Orthorhombic HoNiGe from first principles

The starting structure is Materials Project mp-542171.

Method
VASP relaxed the atoms and the lattice in PBE, with PBE PAW potentials (Ni_pv, Ge_d, Ho_3), a 520 eV cutoff, Gaussian smearing of 0.1 eV and 4×6×4 k-points along the computed cell's own vectors. The spins are collinear and spin–orbit coupling is left out, so no moment has an orbital part. An atom's moment is the part within a sphere round it, so the atoms' moments needn't add up to the cell's.

Computing times, on virtual CPUs of a shared Intel Xeon server
Method | k-points | Work | Runs | Total CPU time
PBE (VASP) | 4×6×4 | 1 cell of 12 atoms, relaxed | 5 | 7 h
A total includes any relaxation, mostly from another method's geometry, and further runs for band edges, spin states, other properties or references, whose cells and meshes can differ.

The 4f electrons of Ho are frozen in the core, as in Ho³⁺, so no computed moment includes theirs. By Hund's rules the free ion has 10 μB, from spin and orbit together, and a crystal's field can lower that. The PBE formation energy is against the pure elements, each relaxed by the same method, and has no fitted corrections. In a test on known compounds, such values lay typically 0.05 eV per atom from measured enthalpies, and over 0.18 in one case of ten. It doesn't show whether the crystal is stable against other compounds.

Structure
The crystal is orthorhombic, Pnma (No. 62), with a = 6.883 Å, b = 4.223 Å, c = 7.244 Å. These and the sites are of the conventional cell, and the computed one has 12 atoms.

Element | Site | Position | Spin moment in PBE, without the 4f electrons of Ho (μB)
Ni | 4c | 0.1935, 1/4, 0.9183 | 0.00
Ge | 4c | 0.1964, 3/4, 0.0889 | 0.00
Ho | 4c | 0.4914, 1/4, 0.2062 | 0.00

Results
Net spin moment of the 12-atom cell, without the 4f electrons of Ho: PBE gives 0.00 μB
Formation energy: PBE gives −0.806 eV/atom
Volume: PBE gives 17.55 Å³ per atom

In PBE the state given has no atom with a moment of 0.1 μB or more, and no gap or one of under 0.1 eV. Its spins started with sizes of 1.5 μB on Ni. The crystal was first relaxed from a start with parallel spins, and two other patterns of signs were then tried at that geometry. Both ended with much the same moments as the first. An order that wasn't tried may lie lower. The relaxation kept the symmetry of the atoms and their starting spins. Any distortions of under 0.02 Å were then averaged out.